Orthorhombic CuZn2Ge from first principles

This crystal was derived from CuZn2Al (Pmm2) by replacing Al by Ge.

How was it computed?
The DFT code relaxed the cell in r2SCAN, with the DFT code's soft PAW datasets, plane waves to 500 eV, Gaussian smearing of 0.1 eV. A copy was also relaxed with the hybrid HSE06.

Computing times, on virtual CPUs of a shared AMD EPYC server
Method | k-points | One run
r2SCAN | 15×10×9 | 77 s on 1 CPU
r2SCAN+SOC | 15×10×9 | 1.7 min on 2 CPUs
HSE12s | 12×8×7 | 62 s on 4 CPUs
HSE06 | 12×8×7 | 54 s on 4 CPUs
One run is the wall time to compute the 4-atom cell from scratch, at fixed geometry with those k-points, plus any analysis of its bands, orbitals and charges, which differs between methods.

A machine-learned potential finds that this structure, once disturbed, distorts and gains at least 9 meV per atom. The plasma energy is the unscreened one, from the bands' slopes on the Fermi surface, which was sampled on a fine grid of its own, and not on the k-mesh. It is not the plasmon's energy, which is shifted by transitions between bands. Among metals that have been measured, Drude fits to optical data mostly come within 10% of such values for simple and noble metals. They are up to about 40% lower for transition metals and their compounds, and lower still for strongly correlated ones. The mean over directions is a root mean square. The product ρλ of resistivity and mean free path follows from the Fermi surface alone, which was sampled on a fine grid of its own, and not on the k-mesh. It assumes one mean free path λ for all electrons, and gives neither ρ nor λ by itself. The smaller it is, the less resistivity a thin film's or wire's surfaces add. As a guide to real films it is rough: among metals that have been measured, fits to resistivity against thickness match it for some, and are larger for most, at times tenfold. The mean over directions is a harmonic one. HSE06 tends to make a metal's bands too wide and its moments too large, so a GGA is often nearer to measurement.

Where are the atoms?
{"space_group": "Pmm2 (No. 25)", "abc_angstrom": [2.932, 4.104, 4.882], "angles": [90, 90, 90], "sites": [["Ge", "1d", 0.5, 0.5, 0.8463], ["Cu", "1a", 0, 0, 0.0258], ["Zn", "1b", 0, 0.5, 0.339], ["Zn", "1c", 0.5, 0, 0.4807]]}

What does the calculation predict?
Method | Formation energy (eV/atom) | Volume per atom (Å³) | Drude plasma energy (mean over directions), in eV | Resistivity times mean free path, ρλ (mean over directions), in 10⁻¹⁶ Ω m²
r2SCAN | 0.174 | 14.69 | 7.78 | 9.41
HSE06 | 0.125 | 15.20 | n/a | n/a

It has no band gap in r2SCAN. It has none in HSE12s or HSE06 either.

What is known of its stability?
At 0 K, PBEsol in a DFT program finds it unstable against strain, though HSE06 finds no imaginary vibration at the zone centre. In r2SCAN it is unstable against its elements.